Relaxed structures: CsAgS3

Biaxial strain was applied to CsAgS3 in the (001) plane. Positive strain is tensile. Indices refer to the conventional cell of the ordered crystal (C2/c). The atoms and the rest of the lattice relaxed, so that the only stress is the imposed one.

CsAgS3 (C2/c), relaxed in HSE06 (VASP):
{"group": "C2/c", "cell": {"a": 6.218, "b": 13.738, "c": 7.734, "beta": 111.41}, "sites": [["Ag", "4e", 0, 0.4373, 0.75], ["Cs", "4e", 0, 0.1489, 0.75], ["S", "4e", 0, 0.173, 0.25], ["S", "8f", 0.2398, 0.4143, 0.5755]]}

CsAgS3 (C2/c), relaxed in PBEsol (VASP):
{"group": "C2/c", "cell": {"a": 6.069, "b": 12.95, "c": 7.454, "beta": 113.65}, "sites": [["Ag", "4e", 0, 0.4477, 0.75], ["Cs", "4e", 0, 0.1561, 0.75], ["S", "4e", 0, 0.1802, 0.25], ["S", "8f", 0.2223, 0.4138, 0.5598]]}

CsAgS3 (C2/c), -1% biaxial strain in the (001) plane, relaxed in HSE06 (VASP):
{"group": "C2/c", "cell": {"a": 6.157, "b": 13.635, "c": 7.784, "beta": 111.43}, "sites": [["Ag", "4e", 0, 0.4385, 0.75], ["Cs", "4e", 0, 0.1503, 0.75], ["S", "4e", 0, 0.1742, 0.25], ["S", "8f", 0.2391, 0.4138, 0.5747]]}

CsAgS3 (C2/c), -1% biaxial strain in the (001) plane, relaxed in PBEsol (VASP):
{"group": "C2/c", "cell": {"a": 6.01, "b": 12.82, "c": 7.509, "beta": 113.35}, "sites": [["Ag", "4e", 0, 0.4492, 0.75], ["Cs", "4e", 0, 0.1573, 0.75], ["S", "4e", 0, 0.1814, 0.25], ["S", "8f", 0.2228, 0.4137, 0.5596]]}

CsAgS3 (C2/c), -1% biaxial strain in the (001) plane, relaxed in r2SCAN (VASP):
{"group": "C2/c", "cell": {"a": 6.068, "b": 13.265, "c": 7.662, "beta": 113.31}, "sites": [["Ag", "4e", 0, 0.4454, 0.75], ["Cs", "4e", 0, 0.1562, 0.75], ["S", "4e", 0, 0.1784, 0.25], ["S", "8f", 0.2271, 0.413, 0.5645]]}

CsAgS3 (C2/c), +1% biaxial strain in the (001) plane, relaxed in HSE06 (VASP):
{"group": "C2/c", "cell": {"a": 6.284, "b": 13.911, "c": 7.667, "beta": 111.4}, "sites": [["Ag", "4e", 0, 0.4357, 0.75], ["Cs", "4e", 0, 0.1469, 0.75], ["S", "4e", 0, 0.1714, 0.25], ["S", "8f", 0.2405, 0.4147, 0.5763]]}

CsAgS3 (C2/c), +1% biaxial strain in the (001) plane, relaxed in PBEsol (VASP):
{"group": "C2/c", "cell": {"a": 6.131, "b": 13.079, "c": 7.4, "beta": 113.93}, "sites": [["Ag", "4e", 0, 0.4464, 0.75], ["Cs", "4e", 0, 0.1547, 0.75], ["S", "4e", 0, 0.179, 0.25], ["S", "8f", 0.222, 0.414, 0.56]]}

CsAgS3 (C2/c), +1% biaxial strain in the (001) plane, relaxed in r2SCAN (VASP):
{"group": "C2/c", "cell": {"a": 6.191, "b": 13.533, "c": 7.543, "beta": 113.85}, "sites": [["Ag", "4e", 0, 0.4425, 0.75], ["Cs", "4e", 0, 0.1536, 0.75], ["S", "4e", 0, 0.176, 0.25], ["S", "8f", 0.2265, 0.4134, 0.5649]]}

CsAgS3 (C2/c), +2% biaxial strain in the (001) plane, relaxed in HSE06 (VASP):
{"group": "C2/c", "cell": {"a": 6.344, "b": 14.048, "c": 7.614, "beta": 111.35}, "sites": [["Ag", "4e", 0, 0.4344, 0.25], ["Cs", "4e", 0, 0.145, 0.25], ["S", "4e", 0, 0.1699, 0.75], ["S", "8f", 0.2413, 0.4152, 0.0772]]}

CsAgS3 (C2/c), +2% biaxial strain in the (001) plane, relaxed in PBEsol (VASP):
{"group": "C2/c", "cell": {"a": 6.189, "b": 13.208, "c": 7.351, "beta": 114.26}, "sites": [["Ag", "4e", 0, 0.445, 0.75], ["Cs", "4e", 0, 0.1531, 0.75], ["S", "4e", 0, 0.1778, 0.25], ["S", "8f", 0.2215, 0.4141, 0.5602]]}

CsAgS3 (C2/c), +2% biaxial strain in the (001) plane, relaxed in r2SCAN (VASP):
{"group": "C2/c", "cell": {"a": 6.249, "b": 13.667, "c": 7.491, "beta": 114.06}, "sites": [["Ag", "4e", 0, 0.4409, 0.25], ["Cs", "4e", 0, 0.1521, 0.25], ["S", "4e", 0, 0.1749, 0.75], ["S", "8f", 0.2264, 0.4135, 0.0652]]}

CsAgS3 (C2/c), +2% biaxial strain in the (001) plane, other dimensions held, relaxed in HSE06 (VASP):
{"group": "C2/c", "cell": {"a": 6.345, "b": 14.048, "c": 7.752, "beta": 111.83}, "sites": [["Ag", "4e", 0, 0.4343, 0.75], ["Cs", "4e", 0, 0.1441, 0.75], ["S", "4e", 0, 0.1701, 0.25], ["S", "8f", 0.2397, 0.4151, 0.5793]]}

CsAgS3 (C2/c), +2% biaxial strain in the (001) plane, other dimensions held, relaxed in PBEsol (VASP):
{"group": "C2/c", "cell": {"a": 6.192, "b": 13.208, "c": 7.477, "beta": 114.07}, "sites": [["Ag", "4e", 0, 0.4465, 0.75], ["Cs", "4e", 0, 0.1535, 0.75], ["S", "4e", 0, 0.1762, 0.25], ["S", "8f", 0.2222, 0.4155, 0.5631]]}

CsAgS3 (C2/c), +2% biaxial strain in the (001) plane, other dimensions held, relaxed in r2SCAN (VASP):
{"group": "C2/c", "cell": {"a": 6.252, "b": 13.667, "c": 7.625, "beta": 113.98}, "sites": [["Ag", "4e", 0, 0.4415, 0.75], ["Cs", "4e", 0, 0.1519, 0.75], ["S", "4e", 0, 0.174, 0.25], ["S", "8f", 0.2268, 0.4142, 0.5681]]}
